Relaxed structures: Mg3GaAlN4

In Mg3GaAlN4, one Al atom in 4 was replaced by Co or In. All runs used one cell of 36 atoms, in which the atoms and the lattice relaxed.

Mg3GaAlN4 (Cc), relaxed in HSE06:
{"group": "Cc", "cell": {"a": 10.019, "b": 7.197, "c": 5.505, "beta": 90.56}, "sites": [["Al", "4a", 0.311, 0.1239, 0.3924], ["Ga", "4a", 0.1885, 0.374, 0.6099], ["Mg", "4a", 0.1144, 0.1241, 0.037], ["Mg", "4a", 0.3906, 0.3767, 0.9652], ["Mg", "4a", 0.4993, 0.0974, 0.749], ["N", "4a", 0.1203, 0.1568, 0.4257], ["N", "4a", 0.1348, 0.4038, 0.9381], ["N", "4a", 0.3584, 0.0924, 0.0674], ["N", "4a", 0.3828, 0.336, 0.5653]]}

Mg3GaAlN4 (Cc), relaxed in r2SCAN+rVV10:
{"group": "Cc", "cell": {"a": 9.961, "b": 7.23, "c": 5.484, "beta": 90.43}, "sites": [["Al", "4a", 0.3106, 0.1239, 0.3916], ["Ga", "4a", 0.1891, 0.3734, 0.6102], ["Mg", "4a", 0.1126, 0.1239, 0.0348], ["Mg", "4a", 0.3891, 0.3761, 0.9672], ["Mg", "4a", 0.4998, 0.0979, 0.7503], ["N", "4a", 0.1191, 0.1573, 0.4269], ["N", "4a", 0.1368, 0.4035, 0.9404], ["N", "4a", 0.3585, 0.0916, 0.0659], ["N", "4a", 0.3842, 0.3353, 0.5626]]}

Co substituting for Al in Mg3GaAlN4 (Cc), 1 in 4, spin-polarized, relaxed in HSE06:
36
Lattice="0.0099 -7.1629 0.0094 -4.9903 -3.5674 -5.5238 5.0742 3.5814 -5.5545" pbc="T T T"
Mg 0.071 -2.844 -9.621
Ga -1.818 -4.504 -8.92
N 1.507 -4.248 -8.668
N 1.292 -1.172 -8.673
Mg -1.26 -8.01 -8.494
Mg 1.129 -6.301 -8.088
N -1.318 -2.883 -7.953
N -1.092 -6.012 -7.884
Al 1.989 -2.69 -7.712
Mg 0.065 -4.268 -6.924
Ga 3.213 0.886 -6.158
Ga -1.845 -2.68 -6.135
N -3.789 -9.563 -5.892
N 1.266 -5.999 -5.932
N 1.478 -2.911 -5.926
N -3.541 -6.475 -5.845
Mg -1.149 -6.263 -5.762
Mg 3.942 -2.689 -5.759
Mg 1.1 -0.87 -5.383
Mg -3.911 -4.426 -5.27
N -1.287 -4.263 -5.177
N 3.782 -0.686 -5.189
N -1.193 -1.109 -5.122
N 3.866 2.463 -5.129
Al 1.953 -4.479 -4.983
Al -3.101 -8.064 -4.9
Mg 0.073 -2.898 -4.146
Ga -1.839 -4.476 -3.362
N 1.47 -4.273 -3.182
N 1.198 -1.135 -3.222
Mg -1.142 -0.889 -2.989
Mg 1.142 -6.287 -2.581
N -1.265 -2.893 -2.405
N -1.172 -6.044 -2.336
Co 1.829 -2.603 -2.12
Mg 0.058 -4.286 -1.388

Co substituting for Al in Mg3GaAlN4 (Cc), 1 in 4, spin-polarized, relaxed in PBEsol:
36
Lattice="0.0149 -7.2333 0.0077 -4.9625 -3.6003 -5.5131 5.0319 3.6118 -5.5293" pbc="T T T"
Mg 0.055 -2.884 -9.597
Ga -1.846 -4.563 -8.885
N 1.492 -4.285 -8.622
N 1.235 -1.197 -8.626
Mg -1.192 -8.085 -8.452
Mg 1.17 -6.358 -8.079
N -1.063 -6.065 -7.875
N -1.35 -2.913 -7.948
Al 1.968 -2.714 -7.674
Mg 0.052 -4.32 -6.909
Ga -1.843 -2.701 -6.119
Ga 3.172 0.891 -6.126
N -3.783 -9.653 -5.866
N 1.23 -6.052 -5.889
N 1.457 -2.943 -5.887
N -3.511 -6.544 -5.82
Mg -1.145 -6.327 -5.735
Mg 3.942 -2.712 -5.718
Mg 1.087 -0.88 -5.381
Mg -3.872 -4.489 -5.306
N -1.3 -4.305 -5.177
N 3.735 -0.697 -5.173
N -1.177 -1.125 -5.118
N 3.851 2.481 -5.125
Al 1.945 -4.52 -4.962
Al -3.082 -8.148 -4.885
Mg 0.066 -2.914 -4.124
Ga -1.844 -4.53 -3.362
N 1.465 -4.303 -3.155
N 1.148 -1.158 -3.19
Mg -1.121 -0.89 -2.957
Mg 1.148 -6.346 -2.591
N -1.318 -2.919 -2.418
N -1.149 -6.089 -2.341
Co 1.846 -2.665 -2.121
Mg 0.064 -4.305 -1.403

Co substituting for Al in Mg3GaAlN4 (Cc), 1 in 4, spin-polarized, relaxed in r2SCAN:
36
Lattice="0.0124 -7.1948 0.0085 -4.9772 -3.5822 -5.5284 5.0465 3.5949 -5.5452" pbc="T T T"
Mg 0.052 -2.865 -9.622
Ga -1.84 -4.535 -8.913
N 1.49 -4.261 -8.659
N 1.256 -1.185 -8.656
Mg -1.226 -8.041 -8.49
Mg 1.148 -6.325 -8.083
N -1.346 -2.896 -7.961
N -1.078 -6.034 -7.888
Al 1.973 -2.703 -7.703
Mg 0.05 -4.291 -6.928
Ga -1.849 -2.687 -6.135
Ga 3.187 0.89 -6.147
N -3.79 -9.6 -5.888
N 1.241 -6.02 -5.918
N 1.46 -2.931 -5.918
N -3.53 -6.508 -5.837
Mg -1.146 -6.293 -5.761
Mg 3.941 -2.702 -5.747
Mg 1.098 -0.875 -5.383
Mg -3.882 -4.454 -5.284
N -1.307 -4.282 -5.183
N 3.746 -0.692 -5.185
N -1.189 -1.116 -5.127
N 3.852 2.471 -5.127
Al 1.945 -4.497 -4.981
Al -3.091 -8.102 -4.898
Mg 0.064 -2.906 -4.146
Ga -1.843 -4.5 -3.364
N 1.46 -4.287 -3.18
N 1.166 -1.142 -3.217
Mg -1.119 -0.886 -2.984
Mg 1.155 -6.314 -2.581
N -1.291 -2.904 -2.413
N -1.163 -6.063 -2.339
Co 1.829 -2.639 -2.12
Mg 0.056 -4.297 -1.398

Co substituting for Al in Mg3GaAlN4 (Cc), 1 in 4, spin-polarized, relaxed in r2SCAN+rVV10:
36
Lattice="0.0114 -7.2081 0.0077 -4.9499 -3.5901 -5.5131 5.013 3.6016 -5.5239" pbc="T T T"
Mg 0.045 -2.869 -9.597
Ga -1.834 -4.547 -8.884
N 1.478 -4.268 -8.624
N 1.229 -1.189 -8.618
Mg -1.201 -8.057 -8.456
Mg 1.15 -6.334 -8.064
N -1.068 -6.046 -7.868
N -1.349 -2.903 -7.944
Al 1.954 -2.707 -7.673
Mg 0.045 -4.304 -6.907
Ga -1.842 -2.69 -6.12
Ga 3.162 0.896 -6.125
N -3.779 -9.617 -5.864
N 1.218 -6.029 -5.887
N 1.449 -2.938 -5.89
N -3.517 -6.524 -5.813
Mg -1.12 -6.309 -5.736
Mg 3.919 -2.707 -5.72
Mg 1.104 -0.881 -5.37
Mg -3.855 -4.467 -5.28
N -1.314 -4.293 -5.176
N 3.704 -0.695 -5.174
N -1.176 -1.122 -5.116
N 3.834 2.474 -5.115
Al 1.93 -4.505 -4.956
Al -3.074 -8.118 -4.884
Mg 0.056 -2.903 -4.135
Ga -1.837 -4.514 -3.358
N 1.446 -4.292 -3.16
N 1.149 -1.147 -3.196
Mg -1.114 -0.888 -2.967
Mg 1.145 -6.323 -2.583
N -1.303 -2.909 -2.415
N -1.152 -6.073 -2.339
Co 1.819 -2.644 -2.108
Mg 0.051 -4.308 -1.398

In substituting for Al in Mg3GaAlN4 (Cc), 1 in 4, relaxed in HSE06:
36
Lattice="-0.0133 -7.0783 0.0066 -5.1316 -3.5435 -5.5443 5.3182 3.5537 -5.6633" pbc="T T T"
Mg 0.15 -2.921 -9.778
Ga -1.798 -4.368 -8.947
N 1.644 -4.195 -8.819
N 1.428 -1.109 -8.809
Mg -0.858 -0.854 -8.597
Mg 1.343 -6.176 -8.175
N -0.966 -5.937 -7.951
N -1.141 -2.829 -7.99
Al 2.085 -2.631 -7.85
In -3.13 -6.234 -7.677
Mg 0.157 -4.179 -6.988
Ga 3.413 0.96 -6.256
Ga -1.908 -2.674 -6.231
N -3.895 -9.492 -5.988
N 1.397 -5.928 -6.038
N 1.612 -2.882 -6.034
Mg 3.976 -2.68 -5.863
N -3.933 -6.437 -5.788
Mg -0.807 -6.245 -5.777
Mg 1.578 -0.872 -5.425
Mg -4.086 -4.394 -5.272
N 3.832 -0.686 -5.271
N -1.288 -4.242 -5.24
N -1.314 -1.098 -5.168
N 3.991 2.463 -5.141
Al -3.225 -7.962 -4.985
Al 2.025 -4.441 -4.99
Mg 0.061 -2.783 -4.259
Ga -1.894 -4.419 -3.432
N 1.336 -1.029 -3.355
N 1.306 -4.315 -3.301
Mg -1.366 -7.951 -3.062
Mg 0.988 -6.235 -2.599
N -1.357 -2.836 -2.414
N -1.301 -5.979 -2.328
Mg -0.078 -4.254 -1.362

In substituting for Al in Mg3GaAlN4 (Cc), 1 in 4, relaxed in PBEsol:
36
Lattice="-0.0175 -7.1584 0.0031 -5.0867 -3.5894 -5.5507 5.2498 3.5945 -5.6463" pbc="T T T"
Mg 0.116 -2.931 -9.774
Ga -1.823 -4.427 -8.97
N 1.595 -4.236 -8.789
N 1.38 -1.139 -8.765
Mg -0.857 -0.86 -8.577
Mg 1.354 -6.246 -8.186
N -0.973 -5.993 -7.979
N -1.201 -2.865 -8.007
Al 2.059 -2.678 -7.818
Mg 0.126 -4.247 -7.015
Ga -1.909 -2.693 -6.234
Ga 3.353 0.968 -6.241
N -3.899 -9.591 -5.961
N 1.335 -5.988 -6.025
N 1.551 -2.928 -6.008
N -3.867 -6.52 -5.778
Mg -0.862 -6.31 -5.778
Mg 4.002 -2.719 -5.819
Mg 1.486 -0.886 -5.451
Mg -3.947 -4.463 -5.276
N -1.358 -4.304 -5.254
N 3.767 -0.695 -5.277
N -1.269 -1.127 -5.179
N 3.955 2.474 -5.131
Al -3.191 -8.059 -4.96
Al 1.99 -4.492 -4.987
Mg 0.033 -2.84 -4.29
Ga -1.872 -4.488 -3.409
N 1.258 -4.356 -3.292
N 1.243 -1.036 -3.348
Mg -1.236 -8.033 -3.048
Mg 1.023 -6.286 -2.6
N -1.369 -2.868 -2.428
N -1.266 -6.046 -2.325
In 1.952 -2.708 -2.149
Mg -0.076 -4.302 -1.361

In substituting for Al in Mg3GaAlN4 (Cc), 1 in 4, relaxed in r2SCAN:
36
Lattice="-0.0147 -7.1154 0.005 -5.1109 -3.5644 -5.5534 5.2804 3.5722 -5.656" pbc="T T T"
Mg 0.127 -2.927 -9.781
Ga -1.818 -4.394 -8.964
N 1.618 -4.212 -8.81
N 1.398 -1.125 -8.791
Mg -0.862 -0.856 -8.597
Mg 1.347 -6.208 -8.181
N -0.969 -5.961 -7.969
N -1.176 -2.846 -8.003
Al 2.07 -2.655 -7.838
Mg 0.137 -4.21 -7.01
Ga -1.913 -2.682 -6.236
Ga 3.379 0.964 -6.25
N -3.901 -9.536 -5.979
N 1.364 -5.955 -6.036
N 1.578 -2.905 -6.026
N -3.904 -6.479 -5.785
Mg -0.834 -6.275 -5.786
Mg 3.99 -2.7 -5.845
Mg 1.53 -0.879 -5.438
Mg -4.014 -4.428 -5.274
N 3.796 -0.691 -5.274
N -1.326 -4.271 -5.25
N -1.295 -1.112 -5.176
N 3.969 2.467 -5.136
Al -3.208 -8.007 -4.976
Al 2.007 -4.464 -4.995
Mg 0.045 -2.813 -4.279
Ga -1.885 -4.451 -3.422
N 1.281 -1.029 -3.356
N 1.283 -4.335 -3.304
Mg -1.297 -7.987 -3.06
Mg 1.005 -6.256 -2.596
N -1.363 -2.852 -2.422
N -1.284 -6.009 -2.327
In 1.975 -2.697 -2.142
Mg -0.079 -4.274 -1.361

In substituting for Al in Mg3GaAlN4 (Cc), 1 in 4, relaxed in r2SCAN+rVV10:
36
Lattice="-0.0191 -7.1325 0.0018 -5.0749 -3.5787 -5.5457 5.2294 3.5818 -5.6323" pbc="T T T"
Mg 0.105 -2.919 -9.76
Ga -1.825 -4.412 -8.955
N 1.581 -4.221 -8.775
N 1.372 -1.135 -8.747
Mg -0.847 -0.857 -8.57
Mg 1.345 -6.222 -8.165
N -0.978 -5.976 -7.965
N -1.205 -2.854 -7.996
Al 2.046 -2.672 -7.803
Mg 0.118 -4.235 -7.007
Ga -1.908 -2.68 -6.227
Ga 3.338 0.966 -6.225
N -3.894 -9.557 -5.955
N 1.325 -5.967 -6.017
N 1.535 -2.918 -6
N -3.864 -6.501 -5.773
Mg -0.859 -6.289 -5.778
Mg 3.993 -2.712 -5.81
Mg 1.481 -0.884 -5.433
Mg -3.918 -4.452 -5.265
N 3.748 -0.694 -5.264
N -1.37 -4.291 -5.249
N -1.272 -1.122 -5.171
N 3.934 2.467 -5.115
Al -3.187 -8.029 -4.953
Al 1.977 -4.475 -4.981
Mg 0.024 -2.83 -4.289
Ga -1.866 -4.475 -3.402
N 1.244 -4.343 -3.295
N 1.234 -1.029 -3.342
Mg -1.21 -0.872 -3.053
Mg 1.012 -6.261 -2.591
N -1.367 -2.858 -2.423
N -1.266 -6.029 -2.319
In 1.94 -2.702 -2.148
Mg -0.08 -4.289 -1.354
